Crystal record: TiVS2Te2 (P3m1)

This crystal was modelled from MoVS2Te2 (P3m1; itself made from MoTe2 by substitution) by replacing Mo by Ti.

How was it computed?
PBE+D3(BJ): plane-wave DFT (VASP), gave the structure

Computing times, on virtual CPUs of a shared server
Method | k-points | One run
PBE+D3(BJ) (VASP) | 14×14×3 | 4.2 min on 2 CPUs
One run is the wall time to compute the 6-atom cell from scratch, at fixed geometry with those k-points, plus any analysis of its bands, orbitals and charges, which differs between methods.

The density of states is a broadened average over interpolated bands, and can be 20% or more from the value at the Fermi level itself. The formation energy's elemental references include the S8 molecule. Bulk TiVS2Te2 was computed with parallel spins. At its relaxed geometry under PBE+D3(BJ), one antiparallel start ends about 25 meV per magnetic atom higher, and no other order was tried.

What does the calculation predict?
Method | Formation energy (eV/atom) | Spin moment per atom (μB) | Volume per atom (Å³) | Density of states at E_F (states/eV per atom)
PBE+D3(BJ) | −0.785 | 0.07 | 20.98 | 0.57

It has no band gap in PBE+D3(BJ), and the states at the Fermi level are mainly V d and Ti d.

Where are the atoms?
The crystal is trigonal (P3m1). Its primitive cell in POSCAR format:
TiVS2Te2
1.0
1.7068 -2.9562 0
-3.4135 0 0
0 0 -12.4714
S V Ti Te
2 1 1 2
Direct
0.6667 0.3333 0.8946
0.3333 0.6667 0.1121
0.6667 0.3333 0.213
0.3333 0.6667 0.7885
0.3333 0.6667 0.3631
0.6667 0.3333 0.6288